Relaxed structures: MgZnHgTe3

Films of MgZnHgTe3 with (100) faces were cut to different thicknesses. Each has the bulk's composition, and bare surfaces. Indices refer to the conventional cell of the ordered crystal (Imm2). On the tetragonal axes of the simpler crystal in which Zn and Mg aren't told apart, (100) is of the type {100}. The in-plane lattice was held at the bulk's, and all atoms relaxed.

The (100) surface of MgZnHgTe3 (Imm2), 4.5 Å film, relaxed in PBEsol:
12
Lattice="19.0675 0 0 0 4.4846 0 0 0 15.2332" pbc="T T F"
Te 10.866 0 6.089
Te 4.634 0 6.309
Te 17.146 0 6.365
Mg 9.763 2.242 7.198
Zn 16.142 2.242 7.289
Hg 3.417 2.242 7.385
Hg 12.951 0 7.849
Zn 6.608 0 7.944
Mg 0.23 0 8.035
Te 7.612 2.242 8.868
Te 14.168 2.242 8.924
Te 1.332 2.242 9.144

The (100) surface of MgZnHgTe3 (Imm2), 6.7 Å film, relaxed in PBEsol:
18
Lattice="19.0675 0 0 0 4.4846 0 0 0 17.4664" pbc="T T F"
Te 11.134 0 6.195
Te 17.25 0 6.342
Te 4.977 0 6.405
Mg 9.766 2.242 6.886
Zn 16.103 2.242 7.05
Hg 3.531 2.242 7.05
Zn 6.199 0 8.733
Hg 12.335 0 8.733
Mg 18.689 0 8.733
Te 1.322 2.242 8.733
Te 7.712 2.242 8.733
Te 14.13 2.242 8.733
Hg 3.531 2.242 10.416
Zn 16.103 2.242 10.417
Mg 9.766 2.242 10.581
Te 4.977 0 11.062
Te 17.25 0 11.124
Te 11.134 0 11.271

The (100) surface of MgZnHgTe3 (Imm2), 8.9 Å film, relaxed in PBEsol:
24
Lattice="19.0675 0 0 0 4.4846 0 0 0 19.6996" pbc="T T F"
Te 11.102 0 6.169
Te 17.201 0 6.236
Te 4.938 0 6.373
Zn 16.161 2.242 7.091
Hg 3.56 2.242 7.178
Mg 9.9 2.242 7.167
Hg 12.622 0 8.477
Mg 18.81 0 8.487
Zn 6.264 0 8.608
Te 1.372 2.242 8.839
Te 7.719 2.242 8.846
Te 14.29 2.242 8.88
Te 4.756 0 10.819
Te 10.906 0 10.861
Te 17.253 0 10.853
Zn 15.797 2.242 11.091
Hg 3.088 2.242 11.223
Mg 9.276 2.242 11.213
Mg 0.366 0 12.533
Hg 13.094 0 12.521
Zn 6.628 0 12.608
Te 14.471 2.242 13.326
Te 1.568 2.242 13.53
Te 7.667 2.242 13.464

The (100) surface of MgZnHgTe3 (Imm2), 11.2 Å film, relaxed in PBEsol:
30
Lattice="19.0675 0 0 0 4.4846 0 0 0 21.9329" pbc="T T F"
Te 11.17 0 6.167
Te 17.296 0 6.297
Te 4.998 0 6.419
Mg 9.898 2.242 7.039
Hg 3.593 2.242 7.118
Zn 16.213 2.242 7.082
Hg 12.581 0 8.564
Mg 18.804 0 8.622
Zn 6.264 0 8.703
Te 1.385 2.242 8.744
Te 7.73 2.242 8.733
Te 14.286 2.242 8.803
Te 4.851 0 10.966
Te 11.022 0 10.966
Te 17.246 0 10.966
Hg 3.137 2.242 10.966
Mg 9.377 2.242 10.966
Zn 15.777 2.242 10.966
Te 14.286 2.242 13.13
Zn 6.264 0 13.23
Te 1.385 2.242 13.189
Te 7.73 2.242 13.2
Mg 18.804 0 13.31
Hg 12.581 0 13.369
Hg 3.593 2.242 14.815
Mg 9.898 2.242 14.894
Zn 16.213 2.242 14.85
Te 4.998 0 15.514
Te 17.296 0 15.636
Te 11.17 0 15.766
